Relaxed structures: Ag2CrGaO4

One point defect at a time was put into Ag2CrGaO4: O vacancy (next to 1 Ag and 3 Ga); Ag vacancy. The perfect cell has 32 atoms. Its lattice was held, and the atoms relaxed.

Ag2CrGaO4 (C2/m), spin-polarized, relaxed in r2SCAN:
{"group": "C2/m", "cell": {"a": 5.144, "b": 2.988, "c": 12.423, "beta": 90.24}, "sites": [["Ag", "4i", 0.1655, 0.5, 0.7497], ["Cr", "2c", 0, 0, 0.5], ["Ga", "2a", 0, 0, 0], ["O", "4i", 0.1659, 0.5, 0.9191], ["O", "4i", 0.1659, 0.5, 0.5808]]}

A neutral O vacancy (next to 1 Ag and 3 Ga) in Ag2CrGaO4 (C2/m), 32-atom cell, spin-polarized, relaxed in r2SCAN:
31
Lattice="-2.9883 5.1438 -0.0108 -2.9883 -5.1438 0.0108 2.9883 -0.0255 12.4225" pbc="T T T"
Ga -2.988 0.005 0.048
Ga 0 0.003 0.045
Ga -4.46 2.592 0.008
Ga -1.517 2.592 0.008
O -4.479 -0.855 1.025
O -1.497 -0.855 1.025
O -2.988 1.726 1.015
Ag -2.988 -3.441 2.588
Ag -4.478 -0.862 3.145
Ag -1.499 -0.862 3.145
Ag -2.988 1.711 3.134
O -1.497 -0.868 5.225
O -2.988 1.694 5.216
O 0 1.705 5.165
O -1.491 4.276 5.214
Cr -1.507 -2.603 6.204
Cr -2.988 -0.021 6.226
Cr 0 0.003 6.201
Cr -1.481 2.541 6.193
O -1.496 -4.31 7.237
O -2.988 -1.745 7.225
O 0 -1.737 7.218
O -1.492 0.834 7.226
Ag 0 -1.742 9.321
Ag -1.495 0.834 9.33
Ag 1.495 0.834 9.33
Ag 0 3.405 9.303
O 0 3.42 11.427
O 0 -1.771 11.477
O -1.523 0.854 11.477
O 1.523 0.854 11.477

A neutral O vacancy (next to 1 Ag and 3 Ga) in Ag2CrGaO4 (C2/m), 32-atom cell, spin-polarized, relaxed in PBEsol:
31
Lattice="-2.978 5.0961 -0.0189 -2.978 -5.0961 0.0189 2.978 -0.0447 12.3775" pbc="T T T"
Ga -2.978 0.005 0.042
Ga -4.446 2.569 0.004
Ga -1.51 2.569 0.004
Ga 0 0.021 0.066
O -4.459 -0.845 1.045
O -1.497 -0.845 1.045
O -2.978 1.711 1.028
Ag -2.978 -3.413 2.558
Ag -4.46 -0.856 3.142
Ag -1.496 -0.856 3.142
Ag -2.978 1.693 3.124
O 0 1.689 5.145
O -1.49 -0.865 5.209
O -2.978 1.671 5.193
O -1.488 4.231 5.19
Cr -1.503 -2.593 6.185
Cr -2.978 -0.035 6.204
Cr 0 0.002 6.179
Cr -1.475 2.503 6.167
O -1.489 -4.286 7.215
O -2.978 -1.748 7.203
O 0 -1.733 7.185
O -1.489 0.81 7.196
Ag 0 -1.745 9.28
Ag -1.489 0.804 9.291
Ag 1.489 0.804 9.291
Ag 0 3.354 9.268
O 0 -1.773 11.421
O -1.514 0.822 11.418
O 1.514 0.822 11.418
O 0 3.376 11.378

A neutral Ag vacancy in Ag2CrGaO4 (C2/m), 32-atom cell, spin-polarized, relaxed in r2SCAN:
31
Lattice="-2.9883 5.1438 -0.0108 -2.9883 -5.1438 0.0108 2.9883 -0.0255 12.4225" pbc="T T T"
Ga -4.458 -2.58 0.043
Ga -1.519 -2.58 0.043
Ga -2.988 -5.112 0.051
O -2.988 -3.42 0.986
O -4.472 -0.844 1.016
O -1.504 -0.844 1.016
O -2.988 1.712 1.008
Ag -4.48 -0.851 3.103
Ag -1.497 -0.851 3.103
Ag -2.988 1.71 3.092
O -1.495 -0.872 5.213
O -2.988 1.7 5.198
O -1.493 4.272 5.202
O 0 1.731 5.269
Cr -1.515 -2.601 6.192
Cr -2.988 -0.021 6.204
Cr 0 -0.01 6.2
Cr -1.473 2.543 6.181
O -1.488 -4.311 7.212
O 0 -1.762 7.185
O -2.988 -1.731 7.226
O -1.5 0.832 7.202
Ag 0 -1.739 9.303
Ag -1.491 0.829 9.313
Ag 1.491 0.829 9.313
Ag 0 3.405 9.344
O 0 -1.721 11.391
O -1.481 0.827 11.392
O 1.481 0.827 11.392
O 0 3.408 11.439
Ga 0 -0.02 12.404

A neutral Ag vacancy in Ag2CrGaO4 (C2/m), 32-atom cell, spin-polarized, relaxed in PBEsol:
31
Lattice="-2.978 5.0961 -0.0189 -2.978 -5.0961 0.0189 2.978 -0.0447 12.3775" pbc="T T T"
Ga -4.441 -2.557 0.047
Ga -1.515 -2.557 0.047
Ga -2.978 -5.065 0.059
O -2.978 -3.386 1.006
O -4.456 -0.834 1.03
O -1.5 -0.834 1.03
O -2.978 1.699 1.018
Ag -4.466 -0.847 3.099
Ag -1.49 -0.847 3.099
Ag -2.978 1.692 3.086
O -1.489 -0.864 5.196
O -2.978 1.677 5.178
O 0 1.699 5.249
O -1.489 4.232 5.177
Cr -1.512 -2.588 6.175
Cr -2.978 -0.033 6.181
Cr 0 -0.017 6.177
Cr -1.466 2.508 6.156
O -1.482 -4.29 7.191
O 0 -1.753 7.157
O -2.978 -1.725 7.205
O -1.496 0.806 7.172
Ag 0 -1.736 9.264
Ag -1.484 0.806 9.271
Ag 1.484 0.806 9.271
Ag 0 3.358 9.3
O 0 -1.729 11.336
O -1.477 0.799 11.334
O 1.477 0.799 11.334
O 0 3.355 11.379
Ga 0 -0.04 12.359
